Relaxed structures: Cd3S2Te

In Cd3S2Te, one Cd atom in 15 (next to 3 S and 1 Te) was replaced by Mn, Zn or In. All runs used one cell of 30 atoms, in which the atoms and the lattice relaxed.

Cd3S2Te (Cm), relaxed in r2SCAN:
{"group": "Cm", "cell": {"a": 7.449, "b": 12.966, "c": 4.32, "beta": 125.45}, "sites": [["Cd", "2a", 0.039, 0.5, 0.0388], ["Cd", "4b", 0.4812, 0.3206, 0.9812], ["S", "4b", 0.2516, 0.33, 0.2516], ["Te", "2a", 0.2456, 0, 0.2455]]}

Cd3S2Te (Cm), relaxed in PBEsol:
{"group": "Cm", "cell": {"a": 7.382, "b": 12.838, "c": 4.274, "beta": 125.38}, "sites": [["Cd", "2a", 0.0389, 0.5, 0.0387], ["Cd", "4b", 0.4814, 0.3206, 0.9815], ["S", "4b", 0.2515, 0.33, 0.2516], ["Te", "2a", 0.2453, 0, 0.2451]]}

Cd3S2Te (Cm), relaxed in r2SCAN+rVV10:
{"group": "Cm", "cell": {"a": 7.407, "b": 12.905, "c": 4.3, "beta": 125.49}, "sites": [["Cd", "2a", 0.0395, 0.5, 0.0393], ["Cd", "4b", 0.4808, 0.3205, 0.9809], ["S", "4b", 0.2518, 0.3299, 0.2519], ["Te", "2a", 0.2453, 0, 0.2452]]}

Mn substituting for Cd (next to 3 S and 1 Te) in Cd3S2Te (Cm), 1 in 15, spin-polarized, relaxed in r2SCAN:
30
Lattice="6.4619 -6.4707 3.0274 6.4617 6.465 3.0158 -8.6155 -0.0054 6.0429" pbc="T T T"
S 2.162 -2.197 1.502
S 2.169 2.202 1.503
Cd -2.156 0.013 2.784
Cd 2.192 0.003 2.801
Cd 6.456 4.153 3.137
Cd 6.455 -4.129 3.167
Te -4.327 -0.014 4.542
S 4.29 4.266 4.518
S 4.313 -4.196 4.598
Te 4.313 -0.103 4.625
Te 0.007 -0.003 4.552
Te 8.636 0.011 4.557
Cd -4.304 2.322 6.13
Cd -0.02 2.326 6.143
Cd 4.307 2.289 6.127
Mn 4.306 -2.375 6.198
Cd -4.292 -2.331 6.158
Cd 0.021 -2.327 6.155
Cd 8.587 -2.311 6.159
Cd 8.638 2.333 6.173
S 2.234 -2.215 7.485
S 6.374 -2.214 7.491
S 2.145 2.195 7.523
S 6.462 2.189 7.533
S -2.135 -2.2 7.551
S -2.167 2.19 7.55
Cd 2.166 -0.018 8.796
Cd 6.432 -0.02 8.809
Cd -2.17 -0.002 8.858
Te 4.294 0.008 10.615

Mn substituting for Cd (next to 3 S and 1 Te) in Cd3S2Te (Cm), 1 in 15, spin-polarized, relaxed in PBEsol:
30
Lattice="6.3878 -6.4007 2.9988 6.3875 6.3951 2.9876 -8.5168 -0.005 5.9862" pbc="T T T"
S 2.14 -2.17 1.487
S 2.149 2.177 1.49
Cd -2.131 0.017 2.756
Cd 2.178 0.004 2.779
Cd 6.38 -4.081 3.144
Cd 6.382 4.111 3.107
Te -4.281 -0.015 4.497
Te 0.011 -0.002 4.508
Te 8.541 0.016 4.515
S 4.238 4.221 4.476
S 4.265 -4.133 4.571
Te 4.265 -0.136 4.608
Cd -4.239 -2.307 6.098
Cd 0.023 -2.302 6.094
Cd 8.483 -2.282 6.1
Cd -4.254 2.302 6.064
Cd -0.027 2.304 6.08
Cd 4.257 2.257 6.061
Cd 8.545 2.312 6.119
Mn 4.257 -2.361 6.151
S 2.224 -2.19 7.398
S 6.283 -2.189 7.406
S 2.118 2.171 7.446
S -2.108 -2.173 7.482
S -2.146 2.165 7.481
S 6.387 2.163 7.459
Cd 2.142 -0.021 8.704
Cd 6.352 -0.024 8.722
Cd -2.152 0 8.783
Te 4.241 0.012 10.518

Mn substituting for Cd (next to 3 S and 1 Te) in Cd3S2Te (Cm), 1 in 15, spin-polarized, relaxed in r2SCAN+rVV10:
30
Lattice="6.4317 -6.4395 3.008 6.4316 6.4336 2.9959 -8.5754 -0.0056 6.0036" pbc="T T T"
S 2.152 -2.186 1.49
S 2.16 2.192 1.492
Cd -2.146 0.012 2.761
Cd 2.183 0.004 2.78
Cd 6.427 4.133 3.118
Cd 6.425 -4.107 3.151
Te -4.307 -0.016 4.514
Te 0.007 -0.004 4.523
Te 8.597 0.012 4.528
S 4.27 4.244 4.486
S 4.292 -4.175 4.568
Te 4.293 -0.107 4.6
Cd -4.27 -2.323 6.121
Cd 0.021 -2.317 6.117
Cd 8.545 -2.3 6.123
Cd -4.285 2.313 6.09
Cd -0.02 2.316 6.105
Cd 4.287 2.278 6.087
Cd 8.599 2.324 6.135
Mn 4.286 -2.367 6.161
S 2.224 -2.206 7.433
S 6.343 -2.204 7.44
S -2.124 -2.189 7.502
S -2.158 2.18 7.499
S 2.136 2.184 7.471
S 6.432 2.178 7.482
Cd 2.156 -0.019 8.734
Cd 6.402 -0.021 8.749
Cd -2.161 -0.001 8.799
Te 4.273 0.009 10.548

Zn substituting for Cd (next to 3 S and 1 Te) in Cd3S2Te (Cm), 1 in 15, relaxed in r2SCAN:
30
Lattice="6.4415 -6.4638 3.021 6.4425 6.4564 3.0032 -8.5899 -0.0091 6.0252" pbc="T T T"
S 2.157 -2.198 1.498
S 2.18 2.199 1.498
Cd -2.156 0.029 2.781
Cd 2.195 -0.002 2.793
Cd 6.423 4.149 3.133
Cd 6.434 -4.108 3.184
Te -4.335 -0.032 4.519
Te 0.01 -0.012 4.539
Te 8.633 0.011 4.545
S 4.254 4.264 4.508
S 4.302 -4.148 4.628
Te 4.302 -0.13 4.634
Cd -4.267 -2.339 6.144
Cd 0.061 -2.333 6.137
Zn 4.293 -2.344 6.139
Cd 8.525 -2.308 6.144
Cd -4.276 2.314 6.089
Cd -0.046 2.324 6.112
Cd 4.288 2.284 6.109
Cd 8.626 2.336 6.165
S 2.298 -2.224 7.432
S 6.283 -2.222 7.439
S -2.105 -2.205 7.528
S -2.169 2.174 7.543
S 2.124 2.187 7.491
S 6.443 2.176 7.508
Cd 2.178 -0.034 8.747
Cd -2.158 -0.018 8.849
Cd 6.382 -0.039 8.769
Te 4.271 0.014 10.604

Zn substituting for Cd (next to 3 S and 1 Te) in Cd3S2Te (Cm), 1 in 15, relaxed in PBEsol:
30
Lattice="6.372 -6.3963 2.9998 6.3714 6.3877 2.9829 -8.4956 -0.0076 5.9828" pbc="T T T"
S 2.133 -2.174 1.486
S 2.154 2.174 1.489
Cd -2.133 0.027 2.764
Cd 2.171 -0.002 2.775
Cd 6.352 4.105 3.108
Cd 6.364 -4.067 3.158
Te -4.287 -0.028 4.491
Te 0.01 -0.01 4.509
Te 8.54 0.012 4.514
S 4.208 4.222 4.476
S 4.255 -4.11 4.593
Te 4.255 -0.129 4.604
Cd -4.231 2.29 6.049
Cd -4.22 -2.312 6.101
Cd 0.058 -2.309 6.091
Zn 4.246 -2.322 6.098
Cd 8.434 -2.283 6.098
Cd -0.043 2.299 6.07
Cd 4.242 2.262 6.064
Cd 8.532 2.309 6.12
S 2.267 -2.201 7.384
S 6.221 -2.199 7.39
S 2.102 2.165 7.439
S -2.082 -2.179 7.475
S -2.145 2.151 7.489
S 6.373 2.151 7.454
Cd 2.154 -0.033 8.686
Cd 6.315 -0.038 8.709
Cd -2.133 -0.016 8.788
Te 4.225 0.014 10.53

Zn substituting for Cd (next to 3 S and 1 Te) in Cd3S2Te (Cm), 1 in 15, relaxed in r2SCAN+rVV10:
30
Lattice="6.4097 -6.4302 3.0072 6.4101 6.4215 2.9879 -8.5447 -0.0094 5.991" pbc="T T T"
S 2.147 -2.187 1.489
S 2.169 2.189 1.491
Cd -2.144 0.027 2.764
Cd 2.185 0 2.775
Cd 6.391 4.126 3.119
Cd 6.402 -4.086 3.171
Te -4.313 -0.032 4.495
Te 0.011 -0.013 4.514
Te 8.591 0.01 4.523
S 4.232 4.241 4.483
S 4.281 -4.13 4.603
Te 4.281 -0.129 4.609
Cd -4.24 -2.329 6.114
Cd 0.064 -2.323 6.107
Zn 4.273 -2.333 6.107
Cd 8.48 -2.295 6.117
Cd -4.254 2.301 6.057
Cd -0.044 2.311 6.082
Cd 4.269 2.273 6.077
Cd 8.585 2.323 6.135
S 2.287 -2.215 7.395
S 6.253 -2.213 7.403
S -2.09 -2.193 7.488
S -2.158 2.161 7.501
S 2.115 2.174 7.451
S 6.412 2.162 7.467
Cd 2.168 -0.035 8.697
Cd 6.35 -0.04 8.722
Cd -2.144 -0.017 8.799
Te 4.25 0.014 10.549

In substituting for Cd (next to 3 S and 1 Te) in Cd3S2Te (Cm), 1 in 15, relaxed in r2SCAN:
30
Lattice="6.5332 -6.4768 3.0279 6.5385 6.495 3.0554 -8.712 0.0094 6.0782" pbc="T T T"
S 2.177 -2.201 1.5
S 2.181 2.205 1.512
Cd -2.172 -0.004 2.8
Cd 2.164 -0.005 2.799
Cd 6.558 -4.168 3.131
Cd 6.558 4.162 3.159
S 4.351 -4.277 4.497
Te -4.334 0.024 4.588
Te -0.001 0.024 4.576
Te 4.353 0.013 4.574
Te 8.703 0.009 4.58
S 4.403 4.286 4.56
Cd -4.375 -2.315 6.184
Cd -0.071 -2.305 6.186
Cd 8.785 -2.322 6.19
Cd -4.356 2.336 6.217
Cd 0.011 2.338 6.208
Cd 4.359 2.34 6.215
Cd 8.685 2.333 6.189
In 4.355 -2.356 6.265
S -2.223 -2.191 7.586
S 2.079 -2.168 7.61
S 6.632 -2.165 7.606
S -2.169 2.223 7.585
S 2.184 2.231 7.588
S 6.529 2.236 7.594
Cd -2.17 0.011 8.873
Cd 2.164 0.045 8.902
Cd 6.564 0.045 8.91
Te 4.361 0.017 10.643

In substituting for Cd (next to 3 S and 1 Te) in Cd3S2Te (Cm), 1 in 15, relaxed in PBEsol:
30
Lattice="6.4645 -6.4139 3.0062 6.47 6.4321 3.0332 -8.6173 0.009 6.0272" pbc="T T T"
S 2.153 -2.182 1.489
S 2.159 2.183 1.499
Cd -2.148 -0.003 2.782
Cd 2.134 -0.007 2.772
Cd 6.49 -4.124 3.11
Cd 6.487 4.118 3.138
S 4.304 -4.24 4.462
Te 0 0.02 4.544
Te 4.306 0.037 4.523
Te 8.614 0.006 4.548
S 4.354 4.248 4.529
Te -4.288 0.021 4.553
Cd -4.327 -2.296 6.133
Cd -0.062 -2.287 6.136
Cd 8.691 -2.302 6.144
Cd 8.593 2.307 6.142
In 4.312 -2.311 6.198
Cd -4.303 2.309 6.168
Cd 0.013 2.313 6.158
Cd 4.314 2.323 6.172
S -2.195 -2.171 7.522
S 6.559 -2.142 7.55
S -2.142 2.198 7.526
S 2.162 2.206 7.53
S 6.461 2.209 7.539
S 2.067 -2.149 7.552
Cd -2.136 0.007 8.799
Cd 2.149 0.043 8.835
Cd 6.492 0.043 8.848
Te 4.316 0.017 10.569

In substituting for Cd (next to 3 S and 1 Te) in Cd3S2Te (Cm), 1 in 15, relaxed in r2SCAN+rVV10:
30
Lattice="6.5082 -6.4415 3.0065 6.515 6.4628 3.0373 -8.6786 0.0099 6.0364" pbc="T T T"
S 2.169 -2.189 1.487
S 2.174 2.193 1.501
Cd -2.164 -0.002 2.776
Cd 2.157 -0.007 2.78
Cd 6.534 -4.144 3.115
Cd 6.537 4.14 3.141
S 4.335 -4.246 4.466
Te -0.002 0.026 4.545
Te 4.337 0.009 4.548
S 4.392 4.265 4.53
Te -4.316 0.026 4.558
Te 8.671 0.013 4.552
Cd -4.361 -2.305 6.141
Cd -0.077 -2.293 6.145
Cd 8.759 -2.31 6.149
In 4.339 -2.344 6.236
Cd -4.338 2.328 6.178
Cd 0.011 2.331 6.167
Cd 4.343 2.328 6.175
Cd 8.653 2.325 6.154
S -2.22 -2.179 7.533
S 6.615 -2.149 7.549
S -2.16 2.213 7.531
S 2.176 2.223 7.532
S 6.504 2.228 7.542
S 2.065 -2.154 7.553
Cd -2.161 0.012 8.812
Cd 2.156 0.049 8.839
Cd 6.541 0.048 8.849
Te 4.344 0.021 10.571
